LuAg5 (C2/m)

This crystal was built from ScAg5 (C2/m) by replacing Sc by Lu.

r2SCAN: meta-GGA DFT (our DFT code), gave the structure
HSE06: hybrid DFT (our DFT code), relaxed for itself
PBEsol: plane-wave DFT (our DFT code), relaxed for itself
HISS+SOC: hybrid DFT (our DFT code), relaxed for itself

Computing times, on virtual CPUs of a shared AMD EPYC server
Method | k-points | One run
r2SCAN (our DFT code) | 10×10×7 | 2.3 min on 1 CPU
PBEsol (our DFT code) | 10×10×7 | 1.7 min on 1 CPU
TM (VASP) | 10×10×7 | not given
r2SCAN+SOC (our DFT code) | 10×10×7 | 1.9 min on 4 CPUs
HSE06 (our DFT code) | 8×8×6 | 56 s on 8 CPUs
HISS+SOC (our DFT code) | 8×8×6 | 3.3 min on 16 CPUs
One run is the wall time to compute the 6-atom cell from scratch, at fixed geometry with those k-points, plus any analysis of its bands, orbitals and charges, which differs between methods.

HSE06 tends to make a metal's bands too wide and its moments too large, so a GGA is often nearer to measurement. HISS+SOC tends to make a metal's bands too wide and its moments too large, so a GGA is often nearer to measurement. HISS is a doubly range-separated hybrid on PBE, with exact exchange only at middle range. The density of states is a broadened average over interpolated bands, and can be 20% or more from the value at the Fermi level itself.

Property | r2SCAN | HSE06 | PBEsol | HISS+SOC
Formation energy (eV/atom) | −0.111 | −0.112 | −0.136 | n/a
Volume per atom (Å³) | 18.63 | 19.17 | 17.98 | 19.16
Bulk modulus (GPa) | 93 | 80 | 104 | n/a
Density of states at E_F (states/eV per atom) | 0.38 | 0.34 | 0.38 | 0.33
Shear modulus (GPa) | 27 | 23 | 28 | n/a
Debye temperature from elasticity (K) | 202 | 189 | 206 | n/a
Highest phonon at Γ (cm⁻¹) | n/a | 140 | 156 | n/a

It has no band gap in r2SCAN. It has none in HSE06 or HISS+SOC either.

At 0 K, PBEsol finds no imaginary vibration at the zone centre.

The crystal is monoclinic (C2/m). Its primitive cell in POSCAR format:
LuAg5
1.0
-1.4565 4.5038 -2.0561
-1.4565 4.5038 2.0561
6.0397 -0.0129 0
Lu Ag
1 5
Direct
0 0 0
0 0 0.5
0.3334 0.3334 0.1735
0.6666 0.6666 0.8265
0.3303 0.3303 0.6582
0.6697 0.6697 0.3418